Relaxed structures: NiPtF6

One point defect at a time was put into NiPtF6: Ni vacancy; Pt vacancy; H interstitial. The perfect cell has 32 atoms. Its lattice was held, and the atoms relaxed.

NiPtF6 (R-3), spin-polarized, relaxed in LDA (VASP):
{"group": "R-3", "cell": {"a": 4.763, "c": 13.465}, "sites": [["F", "18f", 0.0022, 0.6645, 0.7492], ["Ni", "3a", 0, 0, 0], ["Pt", "3b", 0, 0, 0.5]]}

A neutral Ni vacancy in NiPtF6 (R-3), 32-atom cell, spin-polarized, relaxed in LDA (VASP):
{"group": "R-3", "cell": {"a": 9.526, "c": 13.465}, "sites": [["F", "18f", 0.0005, 0.8317, 0.7488], ["F", "18f", 0.0018, 0.6717, 0.2497], ["F", "18f", 0.0027, 0.8352, 0.416], ["F", "18f", 0.0046, 0.173, 0.9152], ["Ni", "9e", 0, 0.5, 0], ["Pt", "3b", 0, 0, 0.5], ["Pt", "9d", 0, 0.5, 0.5]]}

A neutral Pt vacancy in NiPtF6 (R-3), 32-atom cell, spin-polarized, relaxed in LDA (VASP):
{"group": "R-3", "cell": {"a": 9.526, "c": 13.465}, "sites": [["F", "18f", 0.0009, 0.1687, 0.2504], ["F", "18f", 0.0011, 0.6638, 0.9163], ["F", "18f", 0.0026, 0.1652, 0.9174], ["F", "18f", 0.0197, 0.8351, 0.4068], ["Ni", "3a", 0, 0, 0], ["Ni", "9e", 0, 0.5, 0], ["Pt", "9d", 0, 0.5, 0.5]]}

A neutral H interstitial in NiPtF6 (R-3), 32-atom cell, spin-polarized, relaxed in LDA (VASP):
33
Lattice="0 -5.4998 -4.4884 -4.763 2.7499 -4.4884 4.763 2.7499 -4.4884" pbc="T T T"
Pt -2.391 -1.369 -11.176
F 0.823 1.365 -10.087
F 0.751 -1.406 -10.04
F -1.606 0.016 -10.034
Ni 4.739 -2.738 -8.968
Ni -0.02 -2.768 -8.916
F -3.224 -2.765 -7.852
F 3.979 -1.377 -7.852
H 0.284 2.272 -7.861
F 1.376 2.662 -7.896
F 1.552 -2.753 -7.81
F -0.79 -1.388 -7.826
F -3.128 0.049 -7.812
F 1.608 -0.009 -7.835
F -0.645 1.548 -7.836
F -0.8 4.144 -7.835
Pt -4.755 0.002 -6.721
Pt 0.02 -0.029 -6.676
Pt 2.33 4.105 -6.708
F 0.781 -4.129 -5.565
F -1.56 -2.78 -5.591
F 3.173 -0.026 -5.59
F -3.992 1.381 -5.566
F -1.57 2.744 -5.579
F 3.156 2.738 -5.571
F 0.772 -1.429 -5.532
F -1.584 -0.039 -5.549
F 0.791 1.375 -5.546
Ni -2.345 -1.448 -4.508
Ni 2.364 -1.359 -4.477
F -0.844 1.36 -3.364
F -0.836 -1.37 -3.333
F 1.606 -0.011 -3.34
